Relaxed structures: TiNbO4

Films of TiNbO4 with (100) faces were cut to different thicknesses. Each has the bulk's composition, and bare surfaces. The in-plane lattice was held at the bulk's, and all atoms relaxed.

The (100) surface of TiNbO4 (I-4m2), 5.9 Å film, spin-polarized, relaxed in PBEsol (Quantum ESPRESSO):
18
Lattice="3.8984 0 0 0 9.5565 0 0 0 16.9031" pbc="T T F"
O 0 5.018 6.086
O 1.949 6.849 6.1
O 1.949 3.013 6.592
Ti 1.949 4.844 6.567
Nb 0 7.007 6.611
O 0 8.918 6.894
Ti 0 0.251 8.452
O 1.949 0.617 8.452
O 0 2.224 8.452
Nb 1.949 2.572 8.452
O 1.949 4.724 8.452
O 0 6.713 8.452
O 0 8.918 10.009
O 1.949 3.013 10.311
Ti 1.949 4.844 10.336
Nb 0 7.007 10.292
O 0 5.018 10.818
O 1.949 6.849 10.803
